Monoclinic NaLiZnPbSe4 from first principles

This crystal was built from Li2ZnGeSe4 (Pc) by replacing 50% of the Li by Na in an ordered pattern, then replacing Ge by Pb.

The DFT code relaxed the cell in r2SCAN, with the DFT code's soft PAW datasets, plane waves to 500 eV, Gaussian smearing of 0.02 eV. A copy was also relaxed with the hybrid HSE06 and PBEsol.

Computing times, on virtual CPUs of a shared AMD EPYC server
Method | k-points | One run
r2SCAN | 5×4×3 | 1.8 min on 2 CPUs
PBEsol | 5×4×3 | 2.4 min on 1 CPU
r2SCAN+rVV10+SOC | 5×4×3 | 91 s on 6 CPUs
DD-r2SCANH | 3×2×2 | 1.9 min on 2 CPUs
HSE06 | 3×3×2 | 1.8 min on 2 CPUs
One run is the wall time to compute the 16-atom cell from scratch, at fixed geometry with those k-points, plus any analysis of its bands, orbitals and charges, which differs between methods. One run of DD-r2SCANH leaves out the run for its permittivity. Semilocal runs correct the energies, forces and stresses of HSE06 for a coarse k-mesh, and a single run's time leaves them out.

Spin-orbit coupling is left out of the properties listed below, though the crystal holds Pb. The HSE06 k-mesh is coarse, which can put its gap about 0.05 eV off.

{"space_group": "Pc (No. 7)", "abc_angstrom": [6.926, 7.299, 11.198], "angles": [90, 128.17, 90], "sites": [["Li", "2a", 0.0143, 0.1579, 0.4977], ["Na", "2a", 0.2693, 0.3418, 0.2571], ["Zn", "2a", 0.7709, 0.683, 0.2512], ["Pb", "2a", 0.5258, 0.1691, 0.0052], ["Se", "2a", 0.8857, 0.1741, 0.9832], ["Se", "2a", 0.1217, 0.7058, 0.2483], ["Se", "2a", 0.4132, 0.1687, 0.5264], ["Se", "2a", 0.6798, 0.3557, 0.2542]]}

Band gap (eV): r2SCAN gives 1.06, HSE06 gives 1.65, PBEsol gives 0.74
Formation energy (eV/atom): r2SCAN gives −0.808, HSE06 gives −0.776, PBEsol gives −0.621
Volume per atom (Å³): r2SCAN gives 27.81, HSE06 gives 27.98, PBEsol gives 27.36
Bulk modulus (GPa): PBEsol gives 30
Harmonic-mean electron mass (m_e): r2SCAN gives 0.290, HSE06 gives 0.302, PBEsol gives 0.206
Harmonic-mean hole mass (m_e): r2SCAN gives 0.52, HSE06 gives 0.53, PBEsol gives 0.41

In r2SCAN the gap is direct; the valence edge is mainly Se p.

At 0 K, r2SCAN finds no imaginary vibration at the zone centre.